GdPd2Ga3 (P6/mmm)

This crystal was built from GdPd2Al3 (P6/mmm) by replacing Al by Ga.

Method
Structure relaxed by PBEsol in our DFT code. Relaxed separately: the hybrid HSE06 (our DFT code) and the machine-learned potential SevenNet-l3i5.

Computing times, on virtual CPUs of a shared Intel Xeon server
Method | k-points | One run
PBEsol (our DFT code) | 8×8×9 | 1.9 min on 1 CPU
r2SCAN (VASP) | 8×8×9 | not given
HSE06 (our DFT code) | 7×7×7 | 1.9 min on 8 CPUs
SevenNet-l3i5 | n/a | under 1 s on 1 CPU
One run is the wall time to compute the 6-atom cell from scratch, at fixed geometry with those k-points, plus any analysis of its bands, orbitals and charges, which differs between methods.

PBEsol: Without U the 4f levels lie too near the Fermi level. HSE06: An open 4f shell can settle in one of several states, which need not be the lowest. HSE06 tends to make a metal's bands too wide and its moments too large, so a GGA is often nearer to measurement. The density of states is a broadened average over interpolated bands, and can be 20% or more from the value at the Fermi level itself. Bulk GdPd2Ga3 was computed with parallel spins. At its relaxed geometry under PBEsol, the lower of two antiparallel starts ends within 15 meV per magnetic atom, so the true order is left open.

Structure
The crystal is hexagonal (P6/mmm). Its primitive cell in extended XYZ format, in Å:
6
Lattice="5.2948 0 0 -2.6474 4.5854 0 0 0 4.232" pbc="T T T"
Ga 2.647 0 2.116
Ga 1.324 2.293 2.116
Ga -1.324 2.293 2.116
Pd 0 3.057 0
Pd 2.647 1.528 0
Gd 0 0 0

Properties
Property | Method and value
Formation energy (eV/atom) | PBEsol gives −0.781, HSE06 gives −0.878, SevenNet-l3i5 gives −0.759
Spin moment per atom (μB) | PBEsol gives 1.17, HSE06 gives 1.19
Volume per atom (Å³) | PBEsol gives 17.12, HSE06 gives 17.60, SevenNet-l3i5 gives 18.01
Bulk modulus (GPa) | SevenNet-l3i5 gives 114
Density of states at E_F (states/eV per atom) | PBEsol gives 0.40, HSE06 gives 0.32
Highest phonon at Γ (cm⁻¹) | PBEsol gives 273, HSE06 gives 266, SevenNet-l3i5 gives 268

It has no band gap in PBEsol, and the states at the Fermi level are mainly Ga p and Gd d. It has none in HSE06 either.

Stability
At 0 K, PBEsol finds no imaginary vibration at the zone centre, though SevenNet-l3i5 finds it unstable, with imaginary vibration at the zone centre (down to 50i cm⁻¹).